Relaxed structures from a DFT study of interstitial Cl in LiTaO3 (R3c)

They can include metastable forms and reference structures, such as a clean host or a free molecule. Learned potentials proposed many of the starting structures, and made any amorphous part.

A periodic cell (ClLi16O48Ta16, charge -1), relaxed in r2SCAN:
81
Lattice="5.1374 -8.8982 0 -5.1374 -8.8982 0 -5.1374 -2.9661 -9.201" pbc="T T T"
Li -5.204 -11.806 -9.127
Li -0.062 -11.832 -9.127
Ta -5.199 -14.812 -8.465
Ta -7.74 -10.352 -8.463
Ta -2.563 -10.389 -8.524
Ta -5.205 -5.971 -8.493
O -6.681 -11.691 -7.561
O -6.832 -15.001 -7.469
O -1.685 -15.049 -7.493
O -4.498 -13.289 -7.516
O -1.544 -11.671 -7.55
O -4.222 -10.576 -7.533
O -1.931 -8.841 -7.54
O -4.184 -7.274 -7.49
O -4.541 -4.486 -7.494
O -4.201 -19.615 -7.408
O -4.216 -16.08 -7.425
O -7.069 -8.872 -7.449
Li -5.086 -17.848 -7.245
Li -2.555 -13.305 -6.862
Li -5.175 -8.924 -6.882
Li -2.594 -4.366 -6.851
Ta -2.637 -16.314 -6.191
Ta -5.141 -11.844 -6.193
Ta -2.584 -7.459 -6.208
Ta 0.003 -11.893 -6.148
O -1.18 -13.257 -5.413
O -6.152 -13.169 -5.256
O -3.413 -3.261 -5.324
O -3.591 -17.671 -5.225
O -3.532 -12.05 -5.198
O -5.821 -10.322 -5.235
O -3.596 -8.752 -5.206
O -0.945 -7.665 -5.234
O -6.103 -7.605 -5.215
O -3.272 -14.82 -5.147
O -0.66 -10.416 -5.136
O -3.233 -5.957 -5.141
Li -5.186 -5.94 -5.143
Li -5.182 -14.824 -4.806
Li -2.592 -1.548 -4.631
Li -2.586 -10.407 -4.518
Ta -2.575 -13.349 -3.856
Ta -5.2 -8.867 -3.9
Ta -0.009 -8.875 -3.901
Ta -2.486 -4.557 -3.843
Cl 0.347 -12.932 -3.296
O -1.159 -5.85 -3.26
O -1.687 -18.023 -2.92
O -2.042 -11.739 -2.904
O -4.205 -10.184 -2.893
O 0.998 -10.178 -2.908
O -1.654 -9.084 -2.899
O -4.603 -7.384 -2.881
O -1.948 -2.951 -2.921
O -1.657 -14.651 -2.825
O -4.16 -13.464 -2.828
O 0.732 -7.46 -2.842
Li -2.527 -7.293 -2.466
Li -2.509 -16.311 -2.234
Li -0.02 -2.958 -2.248
O -3.149 -5.451 -2.148
Li -0.199 -11.342 -2.004
Ta 0.016 -5.941 -1.662
Ta 0.067 -14.779 -1.574
Ta 2.54 -10.382 -1.6
Ta -2.689 -10.319 -1.568
O -1.046 -16.148 -0.651
O -1.156 -7.153 -0.681
O -0.671 -4.413 -0.67
O -0.695 -13.258 -0.583
O -3.615 -11.686 -0.601
O 1.485 -11.672 -0.63
O -1.022 -10.519 -0.565
O 1.899 -8.867 -0.604
O -3.309 -8.797 -0.604
O 1.606 -6.14 -0.609
O -0.964 -1.705 -0.609
Li -2.645 -4.546 -0.439
O 1.255 -15.016 -0.051
Li -2.603 -13.35 -0.079

A periodic cell (ClLi16O48Ta16, charge +1), relaxed in r2SCAN:
81
Lattice="5.1374 -8.8982 0 -5.1374 -8.8982 0 -5.1374 -2.9661 -9.201" pbc="T T T"
Li -2.542 -7.385 -8.699
Ta -5.131 -14.815 -8.53
Ta -7.696 -10.359 -8.532
Ta -2.529 -10.337 -8.507
Ta -5.098 -5.921 -8.527
O -4.099 -16.136 -7.577
O -1.601 -15.036 -7.568
O -4.483 -13.269 -7.576
O -4.207 -10.523 -7.569
O -7.014 -8.836 -7.569
O -4.45 -4.366 -7.589
O -4.181 -19.466 -7.516
O -6.744 -15.017 -7.469
O -6.692 -11.678 -7.541
O -1.527 -11.646 -7.547
O -1.926 -8.833 -7.481
O -4.086 -7.202 -7.49
Li -2.525 -13.325 -7.096
Li -7.684 -13.329 -7.016
Li -5.115 -17.746 -6.908
Li -5.093 -8.823 -6.867
Ta -2.536 -16.346 -6.277
Ta -5.099 -11.777 -6.291
Ta 0.05 -11.848 -6.225
Ta -2.535 -7.379 -6.101
O -1.019 -13.26 -5.409
O -3.56 -17.622 -5.294
O -3.257 -14.799 -5.298
O -6.012 -13.182 -5.265
O -3.451 -12.035 -5.316
O -6.052 -7.61 -5.262
O -0.603 -10.353 -5.207
O -5.743 -10.307 -5.241
O -3.53 -8.712 -5.187
O -0.874 -7.588 -5.211
O -3.182 -5.848 -5.168
O -3.442 -3.189 -5.247
Li -5.09 -5.982 -4.683
Li -2.545 -19.219 -4.57
Li -5.075 -14.87 -4.578
Li -2.546 -10.368 -4.573
Ta -2.578 -13.399 -4.147
Ta -2.327 -4.366 -4.004
Ta -5.131 -8.862 -3.877
Ta 0.053 -8.884 -3.909
O -4.132 -13.543 -2.955
O -2.112 -11.768 -3.006
O 1.182 -10.03 -2.959
O -4.506 -7.276 -2.962
O -1.493 -5.738 -2.954
O -1.848 -2.844 -2.968
O -1.589 -17.936 -2.891
O -1.615 -14.637 -2.926
Cl -0.114 -12.386 -2.929
O -4.141 -10.154 -2.888
O -1.592 -9.099 -2.914
O 0.676 -7.321 -2.949
O 1.214 -13.538 -2.78
Li -2.563 -16.314 -2.357
Li -2.569 -7.358 -2.356
Li -5.073 -11.82 -2.295
Ta -0.035 -14.823 -1.565
Li -2.567 -13.292 -1.575
Ta 2.586 -10.362 -1.576
Ta -2.531 -10.321 -1.599
Ta 0.035 -5.931 -1.613
O -3.481 -11.763 -0.651
O -0.598 -4.381 -0.664
O -0.962 -16.166 -0.627
O 1.611 -11.668 -0.598
O -0.949 -10.557 -0.579
O -3.219 -8.815 -0.638
O 1.96 -8.812 -0.615
O -0.972 -7.235 -0.643
O -3.507 -6.124 -0.617
O 1.724 -6.023 -0.649
O -0.871 -1.674 -0.64
O -0.791 -13.405 -0.472
Li -2.539 -4.418 -0.056
Li -5.117 -8.912 -0.003
Li 0.036 -8.903 -0.048

A periodic cell (ClLi16O48Ta16, charge +3), relaxed in r2SCAN:
81
Lattice="5.1374 -8.8982 0 -5.1374 -8.8982 0 -5.1374 -2.9661 -9.201" pbc="T T T"
Li -7.648 -7.442 -9.146
Ta -5.002 -14.84 -8.605
Ta -7.709 -10.349 -8.544
Ta -2.492 -10.327 -8.513
Ta -5.092 -6.003 -8.41
O -4.404 -13.289 -7.612
O -6.691 -11.71 -7.582
O -4.184 -19.462 -7.503
O -4.052 -16.118 -7.523
O -6.685 -14.931 -7.537
O -1.508 -11.663 -7.514
O -4.161 -10.544 -7.547
O -7.035 -8.853 -7.537
O -1.847 -8.792 -7.528
O -4.38 -4.415 -7.472
O -1.571 -15.02 -7.431
O -4.074 -7.261 -7.412
Li -5.032 -17.755 -6.965
Li -7.617 -13.279 -6.886
Li -5.149 -8.9 -6.911
Li -2.534 -13.346 -6.841
Ta -5.124 -11.886 -6.419
Ta 0.099 -11.974 -6.318
Ta -2.342 -7.218 -6.309
Ta -2.527 -16.351 -6.162
O -6.154 -13.095 -5.251
O -3.571 -17.677 -5.229
O -3.133 -14.865 -5.15
O -1 -13.097 -5.221
O -3.606 -12.293 -5.23
O -5.574 -10.361 -5.207
Cl -2.437 -10.249 -5.183
O -0.792 -10.178 -5.241
O -5.951 -7.712 -5.248
O -0.825 -7.542 -5.194
O -3.149 -5.867 -5.222
O -3.518 -3.1 -5.169
O -3.207 -8.813 -5.137
Li -5.076 -14.725 -4.622
Li 2.565 -10.375 -4.593
Li -5.092 -5.951 -4.622
Ta -2.525 -13.358 -3.864
Li -5.076 -11.854 -3.877
Ta -2.531 -4.422 -3.878
Ta -5.163 -8.91 -3.826
Ta 0.105 -8.762 -3.79
O -4.415 -7.377 -2.954
O -1.618 -17.958 -2.892
O -1.51 -14.689 -2.927
O 0.964 -13.529 -2.925
O -4.214 -13.441 -2.891
O -1.889 -11.857 -2.87
O -4.189 -10.283 -2.863
O 1.074 -10.176 -2.925
O 0.764 -7.285 -2.868
O -1.503 -5.721 -2.914
O -1.776 -2.886 -2.941
O -1.52 -9.052 -2.836
Li 0.035 -11.822 -2.398
Li -2.509 -7.391 -2.308
Li -2.498 -16.265 -2.215
Li 0.064 -2.906 -1.813
Ta 0.054 -14.826 -1.632
Ta -2.523 -10.381 -1.615
Ta 2.635 -10.37 -1.567
Ta 0.037 -5.883 -1.568
O 1.651 -11.746 -0.664
O -0.956 -16.137 -0.638
O -0.581 -13.313 -0.615
O -3.534 -11.664 -0.555
O -0.871 -10.605 -0.644
O -3.175 -8.836 -0.646
O 1.997 -8.837 -0.624
O -0.958 -7.207 -0.628
O -3.443 -6.122 -0.637
O 1.698 -6.097 -0.615
O -0.591 -4.369 -0.545
O -0.894 -1.697 -0.548
Li -2.502 -13.317 -0.161
Li 0.037 -8.874 -0.193
Li -5.101 -8.889 -0.117

A periodic cell (ClLi16O48Ta16, charge +5), relaxed in r2SCAN:
81
Lattice="5.1374 -8.8982 0 -5.1374 -8.8982 0 -5.1374 -2.9661 -9.201" pbc="T T T"
Li -7.683 -7.419 -9.164
Ta -2.55 -10.39 -9.144
Ta -5.055 -14.877 -8.457
Ta -7.668 -10.308 -8.454
Ta -5.191 -5.959 -8.458
Li -7.679 -13.344 -7.793
O -4.108 -16.199 -7.468
O -6.777 -15.15 -7.502
O -1.666 -15.004 -7.468
O -4.498 -13.325 -7.452
O -6.574 -11.665 -7.499
O -6.985 -8.819 -7.477
O -4.554 -4.321 -7.511
O -4.137 -19.495 -7.443
O -4.12 -7.207 -7.445
O -1.787 -11.504 -7.31
O -3.884 -10.469 -7.318
O -1.942 -9.164 -7.308
Li -5.001 -17.815 -6.755
Li -5.143 -8.802 -6.757
Li -2.613 -13.428 -6.749
Cl -2.528 -10.375 -6.466
Ta -2.542 -16.317 -6.179
Ta -5.251 -12.015 -6.082
Ta 0.228 -11.92 -6.08
Ta -2.604 -7.21 -6.075
O -0.942 -13.125 -5.172
O -3.464 -12.06 -5.223
O -5.71 -10.382 -5.187
O -0.639 -10.331 -5.249
O -3.526 -8.746 -5.23
O -0.962 -7.618 -5.174
O -3.558 -17.59 -5.145
O -3.132 -14.79 -5.145
O -6.105 -13.315 -5.087
O -6.066 -7.654 -5.139
O -3.31 -5.827 -5.084
O -3.36 -3.098 -5.08
Li -2.507 -19.172 -4.585
Li -5.032 -14.911 -4.582
Li -0.089 -14.85 -4.567
Li -2.557 -10.375 -4.163
Ta -2.53 -13.331 -3.837
Ta -5.11 -8.922 -3.843
Ta -0.001 -8.889 -3.842
Ta -2.547 -4.454 -3.824
Li -2.542 -16.309 -3.247
O -1.624 -18.031 -2.898
O -1.513 -14.657 -2.897
O -4.187 -13.545 -2.894
O -1.899 -11.798 -2.867
O -4.092 -10.219 -2.859
O 1.023 -10.219 -2.901
O -1.628 -9.118 -2.863
O -4.467 -7.373 -2.897
O 0.647 -7.347 -2.905
O 0.953 -13.484 -2.827
O -1.606 -5.802 -2.825
O -1.835 -2.958 -2.835
Li -0.006 -11.806 -2.251
Li -5.043 -11.864 -2.241
Li -2.582 -7.478 -2.242
Ta 0.097 -14.767 -1.63
Ta 2.611 -10.483 -1.638
Ta -0.07 -5.908 -1.632
Ta -2.542 -10.389 -1.533
O -0.85 -16.283 -0.627
O 1.562 -11.727 -0.598
O 1.769 -8.901 -0.638
O -3.436 -6.155 -0.591
O 1.716 -5.967 -0.627
O -0.62 -4.364 -0.598
O -0.631 -13.402 -0.516
O -3.589 -11.62 -0.51
O -0.951 -10.667 -0.503
O -3.081 -8.854 -0.513
O -0.876 -7.214 -0.517
O -0.982 -1.629 -0.523
Li -4.951 -8.995 -0.07
Li -2.545 -13.167 -0.024
Li -0.139 -8.992 -0.03

A periodic cell (ClLi16O48Ta16, atomic moments summing to 0.9 μB), relaxed in r2SCAN:
81
Lattice="5.1374 -8.8982 0 -5.1374 -8.8982 0 -5.1374 -2.9661 -9.201" pbc="T T T"
Li -5.193 -11.856 -9.162
Li -0.041 -11.883 -9.124
Ta -5.187 -14.797 -8.458
Ta -7.71 -10.389 -8.455
Ta -2.608 -10.4 -8.491
Ta -5.199 -5.977 -8.5
O -4.178 -16.115 -7.49
O -1.677 -15.051 -7.495
O -6.82 -15.007 -7.481
O -4.487 -13.283 -7.515
O -6.686 -11.733 -7.523
O -1.572 -11.678 -7.528
O -4.246 -10.561 -7.508
O -7.064 -8.889 -7.454
O -1.94 -8.84 -7.539
O -4.18 -7.256 -7.476
O -4.56 -4.464 -7.519
O -4.221 -19.572 -7.441
Li -5.108 -17.828 -7.358
Li -2.572 -13.336 -6.859
Li -2.621 -4.409 -6.92
Li -5.173 -8.887 -6.842
Ta -2.632 -16.333 -6.197
Ta 0.004 -11.863 -6.179
Ta -5.134 -11.831 -6.182
Ta -2.568 -7.452 -6.198
O -1.129 -13.236 -5.356
O -3.405 -3.232 -5.361
Li -5.164 -5.942 -5.25
O -3.586 -17.664 -5.217
O -3.257 -14.815 -5.183
O -6.093 -13.197 -5.212
O -3.519 -12.06 -5.201
O -5.795 -10.321 -5.204
O -3.583 -8.732 -5.195
O -6.089 -7.614 -5.223
O -0.938 -7.635 -5.215
O -3.219 -5.917 -5.169
O -0.66 -10.412 -5.136
Li -5.148 -14.856 -4.641
Li -2.587 -1.519 -4.611
Li -2.583 -10.408 -4.512
Ta -2.602 -13.372 -3.867
Ta -0.017 -8.881 -3.911
Ta -5.183 -8.842 -3.885
Ta -2.448 -4.491 -3.936
Cl 0.364 -12.964 -3.299
O -1.319 -5.871 -3.144
O -1.944 -2.892 -2.977
O -1.662 -17.968 -2.898
O -4.22 -13.51 -2.878
O -2.03 -11.79 -2.906
O -4.193 -10.18 -2.896
O 1.018 -10.16 -2.916
O -1.65 -9.118 -2.895
O 0.688 -7.42 -2.878
O -4.522 -7.347 -2.872
O -1.687 -14.681 -2.813
Li -2.529 -7.355 -2.457
Li -0.026 -2.952 -2.274
Li 2.545 -7.426 -2.248
O -3.284 -5.119 -2.159
Li -0.165 -11.329 -2.015
Ta -2.684 -10.356 -1.572
Ta 2.555 -10.368 -1.607
Ta 0.001 -5.945 -1.627
Ta -0.034 -14.847 -1.542
O -1.125 -7.207 -0.663
O -0.707 -4.425 -0.66
O -1.048 -16.168 -0.607
O -0.667 -13.294 -0.569
O -3.62 -11.726 -0.615
O 1.489 -11.635 -0.632
O -1.013 -10.549 -0.568
O -3.286 -8.857 -0.572
O 1.899 -8.846 -0.609
O 1.604 -6.14 -0.599
O -0.953 -1.71 -0.626
Li -2.693 -4.475 -0.292
O 1.355 -15.107 -0.201
Li 2.545 -4.451 -0.032

A periodic cell (ClLi16O48Ta16, charge +2, atomic moments summing to 0.9 μB), relaxed in r2SCAN:
81
Lattice="5.1374 -8.8982 0 -5.1374 -8.8982 0 -5.1374 -2.9661 -9.201" pbc="T T T"
Li -5.116 -2.994 -9.157
Li -2.551 -7.412 -8.717
Ta -5.125 -14.827 -8.541
Ta -7.69 -10.362 -8.523
Ta -2.546 -10.35 -8.487
Ta -5.097 -5.923 -8.513
O -4.095 -16.145 -7.581
O -1.594 -15.031 -7.554
O -4.497 -13.274 -7.574
O -4.224 -10.522 -7.562
O -7.003 -8.843 -7.563
O -4.454 -4.366 -7.575
O -4.184 -19.458 -7.527
O -6.743 -15.04 -7.487
O -6.701 -11.688 -7.537
O -1.536 -11.657 -7.53
O -1.926 -8.839 -7.488
O -4.084 -7.21 -7.489
Li -7.682 -13.343 -7.06
Li -2.539 -13.334 -7.142
Li -5.12 -17.755 -6.902
Li -5.091 -8.824 -6.872
Ta -2.533 -16.364 -6.283
Ta -5.103 -11.784 -6.301
Ta 0.053 -11.839 -6.221
Ta -2.547 -7.376 -6.11
O -3.558 -17.616 -5.279
O -3.253 -14.81 -5.302
O -6.018 -13.19 -5.254
O -0.984 -13.222 -5.325
O -3.454 -12.032 -5.316
O -5.745 -10.318 -5.233
O -0.593 -10.332 -5.214
O -3.531 -8.72 -5.193
O -6.052 -7.618 -5.249
O -0.881 -7.584 -5.208
O -3.193 -5.854 -5.159
O -3.436 -3.172 -5.241
Li -2.559 -19.226 -4.564
Li -5.086 -14.876 -4.589
Li -2.538 -10.364 -4.586
Li -5.114 -5.976 -4.645
Ta -2.617 -13.41 -4.17
Ta -2.324 -4.377 -4.032
Ta -5.127 -8.881 -3.896
Ta 0.033 -8.854 -3.917
O -2.067 -11.786 -3.009
O 1.161 -10.044 -2.95
O -4.498 -7.282 -2.963
O -1.59 -17.953 -2.895
O -1.534 -14.533 -2.925
O -4.126 -13.544 -2.944
O 1.042 -13.469 -2.853
Cl -0.013 -12.171 -2.914
O -4.125 -10.177 -2.903
O -1.592 -9.103 -2.911
O 0.674 -7.314 -2.949
O -1.523 -5.724 -2.931
O -1.885 -2.876 -2.946
Li -2.552 -7.362 -2.36
Li -2.568 -16.311 -2.348
Li -5.088 -11.837 -2.297
Li -2.519 -13.297 -1.589
Ta 2.612 -10.352 -1.56
Ta -2.555 -10.315 -1.583
Ta 0.03 -5.926 -1.595
Ta -0.019 -14.912 -1.538
O -0.596 -4.381 -0.65
O -0.978 -16.207 -0.615
O -0.739 -13.394 -0.554
O -3.478 -11.765 -0.649
O 1.625 -11.66 -0.589
O -0.954 -10.567 -0.592
O -3.228 -8.813 -0.631
O 1.952 -8.815 -0.611
O -0.967 -7.243 -0.639
O -3.475 -6.115 -0.643
O 1.732 -6.034 -0.649
O -0.86 -1.671 -0.632
Li 0.032 -8.913 -0.086
Li -2.538 -4.412 -0.058

A periodic cell (ClLi16O48Ta16, charge +4, atomic moments summing to 0.9 μB), relaxed in r2SCAN:
81
Lattice="5.1374 -8.8982 0 -5.1374 -8.8982 0 -5.1374 -2.9661 -9.201" pbc="T T T"
Li -7.648 -7.44 -9.17
Ta -4.995 -14.831 -8.604
Ta -7.729 -10.335 -8.543
Ta -2.485 -10.331 -8.513
Ta -5.099 -6.017 -8.412
O -4.415 -13.273 -7.608
O -6.706 -11.708 -7.589
O -4.189 -19.461 -7.482
O -4.057 -16.109 -7.521
O -6.682 -14.932 -7.536
O -1.516 -11.661 -7.499
O -4.149 -10.527 -7.531
O -7.048 -8.844 -7.535
O -1.835 -8.798 -7.535
O -4.371 -4.428 -7.482
O -1.574 -15.015 -7.432
O -4.074 -7.269 -7.406
Li -5.033 -17.744 -6.979
Li -7.611 -13.291 -6.881
Li -2.544 -13.33 -6.865
Li -5.153 -8.891 -6.938
Ta -5.158 -11.846 -6.45
Ta 0.095 -12.01 -6.333
Ta -2.328 -7.229 -6.33
Ta -2.532 -16.338 -6.173
O -6.117 -13.08 -5.25
O -5.962 -7.705 -5.252
O -3.585 -17.671 -5.241
O -3.15 -14.831 -5.166
O -0.99 -13.117 -5.215
O -3.566 -12.241 -5.245
O -5.603 -10.356 -5.212
O -0.911 -10.197 -5.237
O -3.209 -8.921 -5.199
O -0.834 -7.566 -5.189
O -3.121 -5.879 -5.223
O -3.521 -3.119 -5.176
Cl -2.421 -10.24 -4.82
Li -5.095 -14.719 -4.633
Li -7.711 -10.393 -4.623
Li -5.053 -5.963 -4.623
Ta -2.508 -13.394 -3.855
Li -5.088 -11.859 -3.887
Ta -2.528 -4.423 -3.884
Ta -5.2 -8.899 -3.827
Ta 0.143 -8.735 -3.782
O -4.414 -7.381 -2.967
O -1.635 -17.946 -2.886
O -1.509 -14.701 -2.915
O 0.973 -13.541 -2.927
O -4.197 -13.435 -2.893
O -1.89 -11.828 -2.921
O -4.171 -10.27 -2.895
O 1.07 -10.18 -2.93
O 0.798 -7.278 -2.864
O -1.484 -5.718 -2.924
O -1.774 -2.885 -2.946
O -1.503 -9.03 -2.828
Li 0.044 -11.824 -2.415
Li -2.507 -7.373 -2.32
Li -2.487 -16.264 -2.173
Li 0.062 -2.91 -1.822
Ta 0.058 -14.822 -1.626
Ta -2.53 -10.377 -1.579
Ta 2.637 -10.377 -1.568
Ta 0.036 -5.883 -1.565
O 1.65 -11.747 -0.664
O -0.952 -16.138 -0.639
O -0.58 -13.306 -0.622
O -3.528 -11.674 -0.562
O -0.872 -10.6 -0.648
O -3.188 -8.837 -0.641
O 2.004 -8.846 -0.617
O -0.963 -7.202 -0.625
O -3.439 -6.119 -0.638
O 1.696 -6.103 -0.611
O -0.887 -1.706 -0.554
O -0.592 -4.372 -0.545
Li -2.497 -13.333 -0.161
Li 0.044 -8.874 -0.224
Li -5.115 -8.895 -0.137

A periodic cell (ClLi16O48Ta16, charge +5), relaxed in r2SCAN:
81
Lattice="5.1374 -8.8982 0 -5.1374 -8.8982 0 -5.1374 -2.9661 -9.201" pbc="T T T"
Li -7.682 -16.298 -9.189
Li -2.67 -16.318 -9.194
Li -5.095 -11.948 -9.148
Ta -5.147 -6.055 -8.558
Ta -7.6 -10.353 -8.529
Ta -2.614 -10.343 -8.48
Ta -5.169 -14.85 -8.391
Li -2.624 -13.399 -7.664
O -4.299 -4.474 -7.591
O -4.223 -19.319 -7.536
O -4.082 -16.132 -7.475
O -4.553 -13.297 -7.458
O -1.584 -11.761 -7.466
O -6.769 -11.681 -7.456
O -4.224 -10.611 -7.462
O -7.017 -8.847 -7.495
O -4.111 -7.295 -7.522
O -6.762 -15.1 -7.409
O -1.554 -15.011 -7.413
O -1.907 -8.914 -7.443
Li -5.145 -17.641 -6.931
Li -7.553 -13.438 -6.854
Li -5.109 -8.928 -6.823
Ta 0.16 -11.899 -6.744
Ta -2.52 -16.389 -6.201
Ta -5.14 -11.837 -6.154
Ta -2.642 -7.471 -6.161
O -3.599 -17.654 -5.187
O -3.296 -14.848 -5.181
O -6.243 -13.159 -5.22
O -5.822 -10.336 -5.176
O -3.626 -8.779 -5.197
O -0.947 -7.771 -5.183
O -6.074 -7.614 -5.151
O -3.206 -5.927 -5.166
O -3.557 -12.1 -5.082
O 1.388 -12.04 -5.129
Li -5.297 -14.875 -5.036
O -0.863 -13.033 -4.993
O -0.72 -10.663 -4.977
Li 2.538 -10.405 -4.576
Li -2.765 -10.368 -4.516
Li -5.075 -6.055 -4.449
Cl -0.341 -11.885 -4.063
Ta -2.845 -13.562 -3.905
Ta -5.171 -8.918 -3.869
Ta 0.064 -8.743 -3.783
Ta -2.534 -4.516 -3.842
O -1.702 -11.878 -3.094
O -1.619 -14.622 -2.886
O 0.896 -13.559 -2.89
O -4.082 -10.212 -2.886
O 0.962 -10.214 -2.862
O -1.6 -9.131 -2.865
O -4.549 -7.387 -2.865
O -1.573 -5.817 -2.867
O -1.973 -2.942 -2.902
O -1.624 -18.021 -2.82
O -4.31 -13.502 -2.795
O 0.738 -7.319 -2.83
Li -5.156 -11.779 -2.319
Li -2.636 -7.419 -2.345
Li -2.488 -16.326 -2.206
Li 0.126 -11.891 -1.8
Ta 2.555 -10.409 -1.568
Ta -0.019 -14.825 -1.543
Ta -2.576 -10.291 -1.503
Ta -0.027 -5.95 -1.541
Li -5.21 -8.897 -0.789
O -3.566 -11.735 -0.674
O -1.051 -16.137 -0.605
O -0.626 -13.287 -0.565
O -0.938 -10.633 -0.576
O -3.25 -8.85 -0.567
O -0.974 -7.328 -0.594
O -3.487 -6.16 -0.61
O -0.723 -4.46 -0.551
O -0.941 -1.732 -0.569
O 1.57 -11.68 -0.512
O 1.952 -8.893 -0.53
O 1.603 -6.13 -0.536

A periodic cell (ClLi16O48Ta16, charge +2, atomic moments summing to 0.9 μB), relaxed in r2SCAN:
81
Lattice="5.1374 -8.8982 0 -5.1374 -8.8982 0 -5.1374 -2.9661 -9.201" pbc="T T T"
Li -2.618 -16.371 -9.137
Ta -5.185 -6.021 -8.58
Ta -5.094 -14.844 -8.532
Ta -2.56 -10.464 -8.502
Ta -7.719 -10.416 -8.401
O -6.777 -15.039 -7.57
O -1.495 -11.794 -7.585
O -4.137 -7.323 -7.603
O -4.217 -19.53 -7.452
O -4.121 -16.167 -7.526
O -1.63 -15.077 -7.499
O -4.491 -13.33 -7.526
O -6.735 -11.777 -7.481
O -4.181 -10.658 -7.486
O -7.052 -8.896 -7.469
O -1.876 -8.911 -7.541
O -4.401 -4.535 -7.518
Li -5.088 -17.816 -6.903
Li -2.591 -13.416 -6.876
Li -5.125 -8.939 -6.855
Li -2.493 -4.526 -6.851
Ta -2.56 -7.418 -6.404
Ta 0.097 -12.121 -6.337
Ta -2.574 -16.334 -6.164
Ta -5.204 -11.908 -6.213
O -0.618 -10.359 -5.265
O -3.657 -8.587 -5.251
O -3.63 -17.67 -5.225
O -3.225 -14.818 -5.196
O -6.162 -13.238 -5.218
O -1.033 -13.192 -5.218
Cl -2.26 -10.579 -5.189
O -5.76 -10.354 -5.224
O -1.009 -7.692 -5.176
O -6.105 -7.634 -5.162
O -3.158 -5.952 -5.221
O -3.507 -3.23 -5.203
O -3.622 -12.217 -5.123
Li -5.146 -14.84 -4.653
Li 2.541 -10.41 -4.612
Li -5.11 -5.986 -4.579
Ta -5.15 -8.943 -3.879
Li -2.571 -7.481 -3.859
Ta -2.567 -4.5 -3.873
Ta -2.56 -13.44 -3.808
Ta 0.052 -8.838 -3.82
O -1.656 -18.033 -2.911
O -1.54 -14.763 -2.907
O -4.221 -13.617 -2.868
O 0.923 -13.609 -2.924
O 0.988 -10.255 -2.93
O -4.149 -10.223 -2.883
O -1.623 -9.013 -2.861
O -4.381 -7.42 -2.914
O 0.717 -7.376 -2.875
O -1.608 -5.904 -2.916
O -1.908 -2.969 -2.922
O -1.911 -11.944 -2.814
Li -5.097 -11.888 -2.403
Li 0.011 -11.913 -2.296
Li 2.627 -7.459 -2.233
Li -2.555 -7.462 -1.797
Ta 0.026 -14.883 -1.577
Ta -2.561 -10.411 -1.615
Ta 2.568 -10.426 -1.615
Ta -0.01 -5.981 -1.552
O -1.011 -16.204 -0.649
O -0.612 -13.359 -0.622
O 1.574 -11.754 -0.639
O -3.597 -11.721 -0.649
O -0.911 -10.621 -0.635
O -3.187 -8.892 -0.577
O 1.926 -8.895 -0.623
O -1.004 -7.291 -0.562
O -3.489 -6.205 -0.561
O 1.624 -6.189 -0.581
O -0.707 -4.451 -0.623
O -0.937 -1.719 -0.606
Li -2.559 -13.358 -0.197
Li -5.138 -8.926 -0.138
Li -0.003 -8.947 -0.012

A periodic cell (ClLi16O48Ta16, charge +2, atomic moments summing to 0.9 μB), relaxed in r2SCAN:
81
Lattice="5.1374 -8.8982 0 -5.1374 -8.8982 0 -5.1374 -2.9661 -9.201" pbc="T T T"
Li -7.637 -7.436 -9.153
Ta -5.033 -14.835 -8.577
Ta -7.697 -10.345 -8.53
Ta -2.484 -10.335 -8.51
Ta -5.101 -5.949 -8.413
O -4.408 -13.287 -7.602
O -6.678 -11.708 -7.584
O -1.843 -8.763 -7.599
O -4.167 -19.475 -7.51
O -4.081 -16.132 -7.515
O -1.592 -15.012 -7.458
O -6.693 -14.943 -7.51
O -1.493 -11.654 -7.503
O -4.157 -10.536 -7.544
O -7.025 -8.841 -7.533
O -4.077 -7.245 -7.476
O -4.378 -4.413 -7.49
Li -5.045 -17.783 -6.915
Li -7.618 -13.285 -6.881
Li -5.11 -8.868 -6.872
Li -2.529 -13.325 -6.847
Ta -5.115 -11.866 -6.401
Ta 0.099 -11.956 -6.257
Ta -2.414 -7.253 -6.308
Ta -2.543 -16.326 -6.166
O -3.58 -8.723 -5.309
O -3.542 -17.653 -5.212
O -3.17 -14.828 -5.174
O -0.979 -13.174 -5.237
O -6.111 -13.121 -5.241
O -3.573 -12.229 -5.239
O -5.666 -10.392 -5.188
Cl -2.377 -10.035 -5.199
O -6.003 -7.668 -5.22
O -0.893 -7.65 -5.201
O -3.142 -5.869 -5.223
O -3.447 -3.142 -5.196
O -0.533 -10.398 -5.124
Li -5.095 -14.786 -4.624
Li -7.682 -10.376 -4.61
Li -5.085 -5.954 -4.608
Ta -2.515 -13.334 -3.885
Li -5.06 -11.848 -3.867
Ta -2.51 -4.428 -3.881
Ta -5.163 -8.899 -3.846
Ta 0.101 -8.824 -3.798
O -1.633 -17.968 -2.893
O -1.514 -14.667 -2.924
O 0.982 -13.532 -2.927
O -4.203 -13.435 -2.905
O -1.883 -11.84 -2.886
O -4.183 -10.262 -2.875
O 1.086 -10.205 -2.899
O -4.426 -7.373 -2.944
O 0.755 -7.303 -2.904
O -1.493 -5.748 -2.933
O -1.762 -2.906 -2.925
O -1.497 -9.032 -2.786
Li 0.038 -11.834 -2.382
Li -2.508 -7.387 -2.289
Li -2.504 -16.266 -2.239
Li 0.068 -2.912 -1.808
Ta 0.052 -14.823 -1.626
Ta -2.528 -10.374 -1.615
Ta 2.632 -10.371 -1.565
Ta 0.047 -5.888 -1.582
O -0.95 -16.146 -0.643
O -0.588 -13.302 -0.627
O -3.534 -11.668 -0.58
O 1.65 -11.738 -0.64
O -0.882 -10.608 -0.632
O -3.171 -8.83 -0.644
O 1.996 -8.847 -0.607
O -0.949 -7.199 -0.625
O -3.442 -6.117 -0.633
O 1.706 -6.12 -0.641
O -0.58 -4.366 -0.571
O -0.876 -1.681 -0.563
Li 0.029 -8.881 -0.186
Li -2.516 -13.328 -0.139
Li -5.079 -8.882 -0.068
